Computed properties of PdNi3Ge4 (Pm)

The starting structure is that of NiGe (Pnma), with 1/4 of the Ni replaced by Pd in one ordered arrangement.

Structure relaxed by PBEsol in the program Quantum ESPRESSO. Relaxed separately: the machine-learned potential PET-OMat-S.

Computing times, on virtual CPUs of a shared server
Method | k-points | One run
PBEsol (Quantum ESPRESSO) | 7×10×6 | 3.4 min on 8 CPUs
r2SCAN (VASP) | 7×10×6 | not given
PET-OMat-S | n/a | under 1 s on 1 CPU
One run is the wall time to compute the 8-atom cell from scratch, at fixed geometry with those k-points, plus any analysis of its bands, orbitals and charges, which differs between methods.

The density of states is a broadened average over interpolated bands, and can be 20% or more from the value at the Fermi level itself. The properties listed below are for a state with no moment on Ni.

{"space_group": "Pm (No. 6)", "abc_angstrom": [5.422, 3.466, 5.872], "angles": [90, 90.23, 90], "sites": [["Ni", "1a", 0.5121, 0, 0.3094], ["Ni", "1b", 0.4959, 0.5, 0.6844], ["Ni", "1a", 0.0033, 0, 0.1935], ["Ge", "1a", 0.6713, 0, 0.9207], ["Ge", "1b", 0.3153, 0.5, 0.1009], ["Ge", "1a", 0.1998, 0, 0.5729], ["Ge", "1b", 0.8076, 0.5, 0.4053], ["Pd", "1b", 0.9946, 0.5, 0.8131]]}

At 0 K, PET-OMat-S finds no imaginary vibration in a supercell of 16 atoms.

Property | PBEsol | PET-OMat-S
Formation energy (eV/atom) | −0.386 | −0.314
Volume per atom (Å³) | 13.80 | 14.42
Bulk modulus (GPa) | n/a | 129
Density of states at E_F (states/eV per atom) | 0.28 | n/a

It has no band gap in PBEsol.